Hexagonal PdZn2Al from first principles

PdZn2Al was built from PtZn2Al (P63/mmc) by replacing Pt by Pd.

How was it computed?
r2SCAN: meta-GGA DFT (VASP), gave the structure
PET-OMat-S: machine-learned potential, relaxed for itself

Computing times, on virtual CPUs of a shared Intel Xeon server
Method | k-points | One run
r2SCAN (VASP) | 10×10×5 | not given
r2SCAN (GPAW) | 10×10×5 | 6.1 min on 8 CPUs
OFR2 (VASP) | 10×10×5 | not given
LAK (VASP) | 10×10×5 | not given
HSE06 (VASP) | 8×8×4 | not given
PET-OMat-S | n/a | under 1 s on 1 CPU
One run is the wall time to compute the 8-atom cell from scratch, at fixed geometry with those k-points, plus any analysis of its bands, orbitals and charges, which differs between methods. HSE06 (VASP) takes its exact exchange from every second k-point along each axis.

The density of states is a broadened average over interpolated bands, and can be 20% or more from the value at the Fermi level itself.

Where are the atoms?
data_PdZn2Al
_symmetry_space_group_name_H-M 'P63/mmc'
_symmetry_Int_Tables_number 194
_cell_length_a 4.217
_cell_length_b 4.217
_cell_length_c 7.951
_cell_angle_alpha 90
_cell_angle_beta 90
_cell_angle_gamma 120
loop_
_atom_site_label
_atom_site_fract_x
_atom_site_fract_y
_atom_site_fract_z
Al1 0 0 0.25
Zn1 0.6667 0.3333 0.0777
Pd1 0.3333 0.6667 0.25

What does the calculation predict?
Property | r2SCAN | PET-OMat-S
Formation energy (eV/atom) | −0.409 | −0.405
Volume per atom (Å³) | 15.31 | 15.80
Bulk modulus (GPa) | n/a | 104
Density of states at E_F (states/eV per atom) | 0.22 | n/a

It has no band gap in r2SCAN. It has none in HSE06 either.

What is known of its stability?
At 0 K, PET-OMat-S finds no imaginary vibration in a supercell of 32 atoms.